Relaxed structures: AgCuAl2

In AgCuAl2, every Ag atom was replaced by Ti or Ni. Each began in the structure of AgCuAl2, and the atoms and the lattice relaxed within its symmetry.

AgCuAl2 (R3m), relaxed in PBEsol (VASP):
{"group": "R3m", "cell": {"a": 2.85, "c": 25.524}, "sites": [["Ag", "3a", 0, 0, 0.2476], ["Al", "3a", 0, 0, 0.0001], ["Al", "3a", 0, 0, 0.7554], ["Cu", "3a", 0, 0, 0.4969]]}

AgCuAl2 (R3m), relaxed in LDA (ABINIT):
{"group": "R3m", "cell": {"a": 2.823, "c": 25.147}, "sites": [["Ag", "3a", 0, 0, 0.2474], ["Al", "3a", 0, 0, 0.7559], ["Al", "3a", 0, 0, 0.9999], ["Cu", "3a", 0, 0, 0.4968]]}

NiCuAl2 (R3m), relaxed in PBEsol (VASP):
{"group": "R3m", "cell": {"a": 2.728, "c": 24.352}, "sites": [["Al", "3a", 0, 0, 0.0084], ["Al", "3a", 0, 0, 0.2451], ["Cu", "3a", 0, 0, 0.4964], ["Ni", "3a", 0, 0, 0.7501]]}

NiCuAl2 (R3m), relaxed in LDA (ABINIT):
{"group": "R3m", "cell": {"a": 2.697, "c": 24.017}, "sites": [["Al", "3a", 0, 0, 0.0086], ["Al", "3a", 0, 0, 0.2447], ["Cu", "3a", 0, 0, 0.4965], ["Ni", "3a", 0, 0, 0.7502]]}

NiCuAl2 (R3m), held on the lattice of AgCuAl2, relaxed in PBEsol (VASP):
{"group": "R3m", "cell": {"a": 2.85, "c": 25.524}, "sites": [["Al", "3a", 0, 0, 0.757], ["Al", "3a", 0, 0, 0.9883], ["Cu", "3a", 0, 0, 0.505], ["Ni", "3a", 0, 0, 0.2497]]}
